Relaxed structures: W3TaS4Se4

Biaxial strain was applied to W3TaS4Se4 in the (0001) plane. Positive strain is tensile. The atoms and the rest of the lattice relaxed, so that the only stress is the imposed one.

W3TaS4Se4 (P3m1), -0.8% biaxial strain in the (0001) plane, relaxed in PBE+D3(BJ) (VASP):
{"group": "P3m1", "cell": {"a": 3.226, "c": 24.879}, "sites": [["S", "1a", 0, 0, 0.5645], ["S", "1a", 0, 0, 0.6891], ["S", "1c", "2/3", "1/3", 0.3111], ["S", "1c", "2/3", "1/3", 0.8057], ["Se", "1a", 0, 0, 0.0578], ["Se", "1a", 0, 0, 0.1951], ["Se", "1c", "2/3", "1/3", 0.4455], ["Se", "1c", "2/3", "1/3", 0.9364], ["Ta", "1a", 0, 0, 0.3742], ["W", "1a", 0, 0, 0.8674], ["W", "1c", "2/3", "1/3", 0.1264], ["W", "1c", "2/3", "1/3", 0.6268]]}

W3TaS4Se4 (P3m1), +0.8% biaxial strain in the (0001) plane, relaxed in PBE+D3(BJ) (VASP):
{"group": "P3m1", "cell": {"a": 3.278, "c": 24.755}, "sites": [["S", "1a", 0, 0, 0.5651], ["S", "1a", 0, 0, 0.6888], ["S", "1c", "2/3", "1/3", 0.3117], ["S", "1c", "2/3", "1/3", 0.8062], ["Se", "1a", 0, 0, 0.0579], ["Se", "1a", 0, 0, 0.1942], ["Se", "1c", "2/3", "1/3", 0.4452], ["Se", "1c", "2/3", "1/3", 0.9361], ["Ta", "1a", 0, 0, 0.3743], ["W", "1a", 0, 0, 0.8674], ["W", "1c", "2/3", "1/3", 0.1261], ["W", "1c", "2/3", "1/3", 0.627]]}

W3TaS4Se4 (P3m1), +1.6% biaxial strain in the (0001) plane, relaxed in PBE+D3(BJ) (VASP):
{"group": "P3m1", "cell": {"a": 3.304, "c": 24.698}, "sites": [["S", "1a", 0, 0, 0.5653], ["S", "1a", 0, 0, 0.6887], ["S", "1c", "2/3", "1/3", 0.3119], ["S", "1c", "2/3", "1/3", 0.8065], ["Se", "1a", 0, 0, 0.0581], ["Se", "1a", 0, 0, 0.1939], ["Se", "1c", "2/3", "1/3", 0.445], ["Se", "1c", "2/3", "1/3", 0.9359], ["Ta", "1a", 0, 0, 0.3743], ["W", "1a", 0, 0, 0.8675], ["W", "1c", "2/3", "1/3", 0.1259], ["W", "1c", "2/3", "1/3", 0.627]]}

W3TaS4Se4 (P3m1), +1.6% biaxial strain in the (0001) plane, other dimensions held, relaxed in PBE+D3(BJ) (VASP):
{"group": "P3m1", "cell": {"a": 3.304, "c": 24.82}, "sites": [["S", "1a", 0, 0, 0.5655], ["S", "1a", 0, 0, 0.6884], ["S", "1c", "2/3", "1/3", 0.3121], ["S", "1c", "2/3", "1/3", 0.8068], ["Se", "1a", 0, 0, 0.0584], ["Se", "1a", 0, 0, 0.1936], ["Se", "1c", "2/3", "1/3", 0.4446], ["Se", "1c", "2/3", "1/3", 0.9357], ["Ta", "1a", 0, 0, 0.3743], ["W", "1a", 0, 0, 0.8676], ["W", "1c", "2/3", "1/3", 0.126], ["W", "1c", "2/3", "1/3", 0.627]]}
